Relaxed structures: TaNbN2

The Nb and Ta atoms of TaNbN2 were arranged in different patterns on the sites that they share. All patterns used one cell of 16 atoms with 8 of these sites, and the atoms and the lattice relaxed.

TaNbN2 (Fdd2), relaxed in PBEsol (VASP):
{"group": "Fdd2", "cell": {"a": 10.226, "b": 11.073, "c": 5.904}, "sites": [["N", "8a", 0, 0, 0.0039], ["N", "8a", 0, 0, 0.4962], ["N", "16b", 0.0013, 0.2493, 0.4999], ["Nb", "16b", 0.0836, 0.3757, 0.2509], ["Ta", "16b", 0.083, 0.3743, 0.7491]]}

TaNbN2 (Amm2), relaxed in PBEsol (VASP):
{"group": "Amm2", "cell": {"a": 5.538, "b": 2.951, "c": 5.113}, "sites": [["N", "4c", 0.251, 0, 0], ["Nb", "2a", 0, 0, 0.6668], ["Ta", "2b", 0.5, 0, 0.3332]]}

TaNbN2 (Pmmn), relaxed in PBEsol (VASP):
{"group": "Pmmn", "origin": 2, "cell": {"a": 2.953, "b": 5.538, "c": 5.112}, "sites": [["N", "4e", 0.25, 0.0011, 0.2464], ["Nb", "2a", 0.25, 0.25, 0.5843], ["Ta", "2b", 0.25, 0.75, 0.9173]]}
